Relaxed structures: Sr3As2

The crystal structure of Sr3As2 was changed from P-3m1 to R-3c, Fdd2 or Immm. The composition was held, and the atoms and the lattice relaxed within each structure's symmetry.

Sr3As2 (P-3m1), relaxed in r2SCAN (VASP) (doubtful: it relaxed to a cell whose proportions differ from the given one's by over 8%):
{"group": "P-3m1", "cell": {"a": 5.135, "c": 7.357}, "sites": [["As", "2d", "1/3", "2/3", 0.7749], ["Sr", "1a", 0, 0, 0], ["Sr", "2d", "1/3", "2/3", 0.3321]]}

Sr3As2 (R-3c), relaxed in r2SCAN (VASP):
{"group": "R-3c", "cell": {"a": 7.907, "c": 20.686}, "sites": [["As", "12c", 0, 0, 0.1448], ["Sr", "18e", 0, 0.2932, 0.25]]}

Sr3As2 (R-3c), relaxed in optB88-vdW (SIESTA):
{"group": "R-3c", "cell": {"a": 7.937, "c": 20.387}, "sites": [["As", "12c", 0, 0, 0.1428], ["Sr", "18e", 0, 0.2919, 0.75]]}

Sr3As2 (Fdd2), relaxed in r2SCAN (VASP):
{"group": "Fdd2", "cell": {"a": 10.761, "b": 12.094, "c": 11.356}, "sites": [["As", "16b", 0.019, 0.2239, 0.8484], ["Sr", "8a", 0, 0, 0.9999], ["Sr", "16b", 0.0318, 0.1557, 0.5866]]}

Sr3As2 (Fdd2), relaxed in optB88-vdW (SIESTA):
{"group": "Fdd2", "cell": {"a": 10.736, "b": 11.974, "c": 11.432}, "sites": [["As", "16b", 0.0182, 0.2242, 0.8483], ["Sr", "8a", 0, 0, 0.9995], ["Sr", "16b", 0.033, 0.1579, 0.5869]]}

Sr3As2 (Immm), relaxed in optB88-vdW (SIESTA):
{"group": "Immm", "cell": {"a": 4.591, "b": 6.009, "c": 14.385}, "sites": [["As", "4j", 0, 0.5, 0.3509], ["Sr", "2a", 0, 0, 0], ["Sr", "4i", 0, 0, 0.2942]]}
